Relaxed structures: Nb3W4Mo

Biaxial strain was applied to Nb3W4Mo in the (001) plane. Positive strain is tensile. Indices refer to the conventional cell of the ordered crystal (Cmm2). The atoms and the rest of the lattice relaxed, so that the only stress is the imposed one.

Nb3W4Mo (Cmm2), relaxed in vdW-DF (SIESTA):
{"group": "Cmm2", "cell": {"a": 3.243, "b": 4.588, "c": 18.551}, "sites": [["Mo", "2a", 0, 0, 0.2537], ["Nb", "2a", 0, 0, 0.0086], ["Nb", "2a", 0, 0, 0.7418], ["Nb", "2b", 0, 0.5, 0.8752], ["W", "2a", 0, 0, 0.4958], ["W", "2b", 0, 0.5, 0.134], ["W", "2b", 0, 0.5, 0.3745], ["W", "2b", 0, 0.5, 0.6163]]}

Nb3W4Mo (Cmm2), -2% biaxial strain in the (001) plane, relaxed in PBE (VASP):
{"group": "Cmm2", "cell": {"a": 3.148, "b": 4.455, "c": 18.737}, "sites": [["Mo", "2a", 0, 0, 0.254], ["Nb", "2a", 0, 0, 0.0085], ["Nb", "2a", 0, 0, 0.742], ["Nb", "2b", 0, 0.5, 0.8752], ["W", "2a", 0, 0, 0.4955], ["W", "2b", 0, 0.5, 0.134], ["W", "2b", 0, 0.5, 0.3744], ["W", "2b", 0, 0.5, 0.6164]]}

Nb3W4Mo (Cmm2), -2% biaxial strain in the (001) plane, relaxed in vdW-DF (SIESTA):
{"group": "Cmm2", "cell": {"a": 3.178, "b": 4.496, "c": 18.928}, "sites": [["Mo", "2a", 0, 0, 0.7459], ["Nb", "2a", 0, 0, 0.2583], ["Nb", "2a", 0, 0, 0.9913], ["Nb", "2b", 0, 0.5, 0.1248], ["W", "2a", 0, 0, 0.5045], ["W", "2b", 0, 0.5, 0.3839], ["W", "2b", 0, 0.5, 0.6255], ["W", "2b", 0, 0.5, 0.8657]]}

Nb3W4Mo (Cmm2), -1% biaxial strain in the (001) plane, relaxed in PBE (VASP):
{"group": "Cmm2", "cell": {"a": 3.18, "b": 4.5, "c": 18.549}, "sites": [["Mo", "2a", 0, 0, 0.2538], ["Nb", "2a", 0, 0, 0.0085], ["Nb", "2a", 0, 0, 0.742], ["Nb", "2b", 0, 0.5, 0.8752], ["W", "2a", 0, 0, 0.4957], ["W", "2b", 0, 0.5, 0.1339], ["W", "2b", 0, 0.5, 0.3744], ["W", "2b", 0, 0.5, 0.6165]]}

Nb3W4Mo (Cmm2), -1% biaxial strain in the (001) plane, relaxed in vdW-DF (SIESTA):
{"group": "Cmm2", "cell": {"a": 3.211, "b": 4.542, "c": 18.737}, "sites": [["Mo", "2a", 0, 0, 0.2539], ["Nb", "2a", 0, 0, 0.0088], ["Nb", "2a", 0, 0, 0.7417], ["Nb", "2b", 0, 0.5, 0.8752], ["W", "2a", 0, 0, 0.4956], ["W", "2b", 0, 0.5, 0.1342], ["W", "2b", 0, 0.5, 0.3745], ["W", "2b", 0, 0.5, 0.6161]]}

Nb3W4Mo (Cmm2), +1% biaxial strain in the (001) plane, relaxed in PBE (VASP):
{"group": "Cmm2", "cell": {"a": 3.244, "b": 4.591, "c": 18.185}, "sites": [["Mo", "2a", 0, 0, 0.7468], ["Nb", "2a", 0, 0, 0.2574], ["Nb", "2a", 0, 0, 0.9921], ["Nb", "2b", 0, 0.5, 0.1248], ["W", "2a", 0, 0, 0.5038], ["W", "2b", 0, 0.5, 0.383], ["W", "2b", 0, 0.5, 0.6256], ["W", "2b", 0, 0.5, 0.8667]]}

Nb3W4Mo (Cmm2), +1% biaxial strain in the (001) plane, relaxed in vdW-DF (SIESTA):
{"group": "Cmm2", "cell": {"a": 3.275, "b": 4.634, "c": 18.367}, "sites": [["Mo", "2a", 0, 0, 0.7466], ["Nb", "2a", 0, 0, 0.2578], ["Nb", "2a", 0, 0, 0.9916], ["Nb", "2b", 0, 0.5, 0.1248], ["W", "2a", 0, 0, 0.504], ["W", "2b", 0, 0.5, 0.3834], ["W", "2b", 0, 0.5, 0.6255], ["W", "2b", 0, 0.5, 0.8663]]}

Nb3W4Mo (Cmm2), +2% biaxial strain in the (001) plane, relaxed in PBE (VASP):
{"group": "Cmm2", "cell": {"a": 3.276, "b": 4.637, "c": 18.0}, "sites": [["Mo", "2a", 0, 0, 0.253], ["Nb", "2a", 0, 0, 0.0075], ["Nb", "2a", 0, 0, 0.7431], ["Nb", "2b", 0, 0.5, 0.8752], ["W", "2a", 0, 0, 0.4964], ["W", "2b", 0, 0.5, 0.133], ["W", "2b", 0, 0.5, 0.3744], ["W", "2b", 0, 0.5, 0.6174]]}

Nb3W4Mo (Cmm2), +2% biaxial strain in the (001) plane, relaxed in vdW-DF (SIESTA):
{"group": "Cmm2", "cell": {"a": 3.308, "b": 4.68, "c": 18.175}, "sites": [["Mo", "2a", 0, 0, 0.7468], ["Nb", "2a", 0, 0, 0.2574], ["Nb", "2a", 0, 0, 0.992], ["Nb", "2b", 0, 0.5, 0.1248], ["W", "2a", 0, 0, 0.5038], ["W", "2b", 0, 0.5, 0.383], ["W", "2b", 0, 0.5, 0.6255], ["W", "2b", 0, 0.5, 0.8667]]}

Nb3W4Mo (Cmm2), +2% biaxial strain in the (001) plane, other dimensions held, relaxed in PBE (VASP):
{"group": "Cmm2", "cell": {"a": 3.276, "b": 4.637, "c": 18.363}, "sites": [["Mo", "2a", 0, 0, 0.2538], ["Nb", "2a", 0, 0, 0.009], ["Nb", "2a", 0, 0, 0.7415], ["Nb", "2b", 0, 0.5, 0.8752], ["W", "2a", 0, 0, 0.4957], ["W", "2b", 0, 0.5, 0.1343], ["W", "2b", 0, 0.5, 0.3746], ["W", "2b", 0, 0.5, 0.616]]}

Nb3W4Mo (Cmm2), +2% biaxial strain in the (001) plane, other dimensions held, relaxed in vdW-DF (SIESTA):
{"group": "Cmm2", "cell": {"a": 3.308, "b": 4.68, "c": 18.551}, "sites": [["Mo", "2a", 0, 0, 0.7461], ["Nb", "2a", 0, 0, 0.259], ["Nb", "2a", 0, 0, 0.9906], ["Nb", "2b", 0, 0.5, 0.1248], ["W", "2a", 0, 0, 0.5044], ["W", "2b", 0, 0.5, 0.3844], ["W", "2b", 0, 0.5, 0.6254], ["W", "2b", 0, 0.5, 0.8653]]}
